Relaxed structures: BeHgS2

In BeHgS2, every Be atom was replaced by Mg or Cd. Each began in the structure of BeHgS2, and the atoms and the lattice relaxed within its symmetry.

BeHgS2 (I-42d), relaxed in TPSS (VASP):
{"group": "I-42d", "cell": {"a": 5.527, "c": 10.259}, "sites": [["Be", "4b", 0, 0, 0.5], ["Hg", "4a", 0, 0, 0], ["S", "8d", 0.1791, 0.75, 0.625]]}

MgHgS2 (I-42d), relaxed in TPSS (VASP):
{"group": "I-42d", "cell": {"a": 5.819, "c": 11.751}, "sites": [["Hg", "4a", 0, 0, 0], ["Mg", "4b", 0, 0, 0.5], ["S", "8d", 0.2297, 0.75, 0.625]]}
